Relaxed structures: Si2GeO6

A uniaxial stress strained Si2GeO6 along [010]. Positive strain is tensile. Indices refer to the conventional cell of the ordered crystal (C2). On the hexagonal axes of the simpler crystal in which Ge and Si aren't told apart, [010] is of the type <11-20>. The atoms and the rest of the lattice relaxed, so that the only stress is the imposed one.

Si2GeO6 (C2), -1% uniaxial strain along [010], relaxed in PBE (Quantum ESPRESSO):
{"group": "C2", "cell": {"a": 8.794, "b": 4.944, "c": 5.567, "beta": 90.49}, "sites": [["Ge", "2a", 0, 0.4676, 0], ["O", "4c", 0.0687, 0.6707, 0.7683], ["O", "4c", 0.142, 0.2587, 0.118], ["O", "4c", 0.213, 0.0698, 0.5543], ["Si", "4c", 0.2326, 0.767, 0.6637]]}

Si2GeO6 (C2), -0.5% uniaxial strain along [010], relaxed in PBE (Quantum ESPRESSO):
{"group": "C2", "cell": {"a": 8.787, "b": 4.969, "c": 5.564, "beta": 90.57}, "sites": [["Ge", "2a", 0, 0.469, 0], ["O", "4c", 0.0684, 0.6714, 0.7683], ["O", "4c", 0.1423, 0.2609, 0.1175], ["O", "4c", 0.2128, 0.0668, 0.5518], ["Si", "4c", 0.2325, 0.7664, 0.6634]]}

Si2GeO6 (C2), +1% uniaxial strain along [010], other dimensions held, relaxed in PBE (Quantum ESPRESSO):
{"group": "C2", "cell": {"a": 8.779, "b": 5.044, "c": 5.562, "beta": 90.59}, "sites": [["Ge", "2a", 0, 0.4729, 0], ["O", "4c", 0.0685, 0.6737, 0.7693], ["O", "4c", 0.142, 0.2671, 0.1178], ["O", "4c", 0.2127, 0.0579, 0.5448], ["Si", "4c", 0.2328, 0.7648, 0.6626]]}
